Relaxed structures: AuAl

In AuAl, every Al atom was replaced by Zn, Ag or Pt. Each began in the structure of AuAl, and the atoms and the lattice relaxed within its symmetry.

AuAl (P-6m2), relaxed in mBEEF (VASP):
{"group": "P-6m2", "cell": {"a": 3.877, "c": 2.785}, "sites": [["Al", "1b", 0, 0, 0.5], ["Au", "1e", "2/3", "1/3", 0]]}

AuZn (P-6m2), unstable to distortion according to a learned potential, relaxed in r2SCAN (our DFT code):
{"group": "P-6m2", "cell": {"a": 3.876, "c": 2.819}, "sites": [["Au", "1e", "2/3", "1/3", 0], ["Zn", "1b", 0, 0, 0.5]]}

AuZn (P-6m2), unstable to distortion according to a learned potential, relaxed in PBEsol (our DFT code):
{"group": "P-6m2", "cell": {"a": 3.848, "c": 2.805}, "sites": [["Au", "1e", "2/3", "1/3", 0], ["Zn", "1b", 0, 0, 0.5]]}

AuZn (P-6m2), unstable to distortion according to a learned potential, relaxed in mBEEF (VASP):
{"group": "P-6m2", "cell": {"a": 3.944, "c": 2.725}, "sites": [["Au", "1e", "2/3", "1/3", 0], ["Zn", "1b", 0, 0, 0.5]]}

AuZn (P-6m2), unstable to distortion according to a learned potential, relaxed in HSE06 (our DFT code):
{"group": "P-6m2", "cell": {"a": 3.891, "c": 2.862}, "sites": [["Au", "1e", "2/3", "1/3", 0], ["Zn", "1b", 0, 0, 0.5]]}

AuZn (P-6m2), unstable to distortion according to a learned potential, relaxed in HSE12s (our DFT code):
{"group": "P-6m2", "cell": {"a": 3.897, "c": 2.867}, "sites": [["Au", "1e", "2/3", "1/3", 0], ["Zn", "1b", 0, 0, 0.5]]}

AuZn (P-6m2), unstable to distortion according to a learned potential, relaxed in rev-vdW-DF2 (CP2K):
{"group": "P-6m2", "cell": {"a": 3.898, "c": 2.845}, "sites": [["Au", "1e", "2/3", "1/3", 0], ["Zn", "1b", 0, 0, 0.5]]}

AuAg (P-6m2), unstable to distortion according to a learned potential, relaxed in r2SCAN (our DFT code):
{"group": "P-6m2", "cell": {"a": 4.196, "c": 2.805}, "sites": [["Ag", "1b", 0, 0, 0.5], ["Au", "1e", "2/3", "1/3", 0]]}

AuAg (P-6m2), unstable to distortion according to a learned potential, relaxed in PBEsol (our DFT code):
{"group": "P-6m2", "cell": {"a": 4.15, "c": 2.778}, "sites": [["Ag", "1b", 0, 0, 0.5], ["Au", "1e", "2/3", "1/3", 0]]}

AuAg (P-6m2), unstable to distortion according to a learned potential, relaxed in mBEEF (VASP):
{"group": "P-6m2", "cell": {"a": 4.232, "c": 2.768}, "sites": [["Ag", "1b", 0, 0, 0.5], ["Au", "1e", "2/3", "1/3", 0]]}

AuAg (P-6m2), unstable to distortion according to a learned potential, relaxed in HSE06 (our DFT code):
{"group": "P-6m2", "cell": {"a": 4.253, "c": 2.807}, "sites": [["Ag", "1b", 0, 0, 0.5], ["Au", "1e", "2/3", "1/3", 0]]}

AuAg (P-6m2), unstable to distortion according to a learned potential, relaxed in HSE12s (our DFT code):
{"group": "P-6m2", "cell": {"a": 4.267, "c": 2.81}, "sites": [["Ag", "1b", 0, 0, 0.5], ["Au", "1e", "2/3", "1/3", 0]]}

AuAg (P-6m2), unstable to distortion according to a learned potential, relaxed in rev-vdW-DF2 (CP2K):
{"group": "P-6m2", "cell": {"a": 4.205, "c": 2.826}, "sites": [["Ag", "1b", 0, 0, 0.5], ["Au", "1e", "2/3", "1/3", 0]]}

AuPt (P-6m2), unstable to distortion according to a learned potential, relaxed in mBEEF (VASP):
{"group": "P-6m2", "cell": {"a": 4.13, "c": 2.644}, "sites": [["Au", "1e", "2/3", "1/3", 0], ["Pt", "1b", 0, 0, 0.5]]}

AuPt (P-6m2), unstable to distortion according to a learned potential, relaxed in HSE06 (our DFT code):
{"group": "P-6m2", "cell": {"a": 4.158, "c": 2.704}, "sites": [["Au", "1e", "2/3", "1/3", 0], ["Pt", "1b", 0, 0, 0.5]]}

AuPt (P-6m2), unstable to distortion according to a learned potential, relaxed in HSE12s (our DFT code):
{"group": "P-6m2", "cell": {"a": 4.164, "c": 2.701}, "sites": [["Au", "1e", "2/3", "1/3", 0], ["Pt", "1b", 0, 0, 0.5]]}

AuPt (P-6m2), unstable to distortion according to a learned potential, relaxed in rev-vdW-DF2 (CP2K):
{"group": "P-6m2", "cell": {"a": 4.153, "c": 2.727}, "sites": [["Au", "1e", "2/3", "1/3", 0], ["Pt", "1b", 0, 0, 0.5]]}

AuZn (P-6m2), held on the lattice of AuAl, relaxed in r2SCAN (our DFT code):
{"group": "P-6m2", "cell": {"a": 3.913, "c": 2.802}, "sites": [["Au", "1e", "2/3", "1/3", 0], ["Zn", "1b", 0, 0, 0.5]]}

AuZn (P-6m2), held on the lattice of AuAl, relaxed in PBEsol (our DFT code):
{"group": "P-6m2", "cell": {"a": 3.886, "c": 2.805}, "sites": [["Au", "1e", "2/3", "1/3", 0], ["Zn", "1b", 0, 0, 0.5]]}

AuZn (P-6m2), held on the lattice of AuAl, relaxed in mBEEF (VASP):
{"group": "P-6m2", "cell": {"a": 3.878, "c": 2.784}, "sites": [["Au", "1e", "2/3", "1/3", 0], ["Zn", "1b", 0, 0, 0.5]]}

AuZn (P-6m2), held on the lattice of AuAl, relaxed in HSE06 (our DFT code):
{"group": "P-6m2", "cell": {"a": 3.886, "c": 2.844}, "sites": [["Au", "1e", "2/3", "1/3", 0], ["Zn", "1b", 0, 0, 0.5]]}

AuZn (P-6m2), held on the lattice of AuAl, relaxed in HSE12s (our DFT code):
{"group": "P-6m2", "cell": {"a": 3.887, "c": 2.843}, "sites": [["Au", "1e", "2/3", "1/3", 0], ["Zn", "1b", 0, 0, 0.5]]}

AuZn (P-6m2), held on the lattice of AuAl, relaxed in rev-vdW-DF2 (CP2K):
{"group": "P-6m2", "cell": {"a": 3.913, "c": 2.83}, "sites": [["Au", "1e", "2/3", "1/3", 0], ["Zn", "1b", 0, 0, 0.5]]}
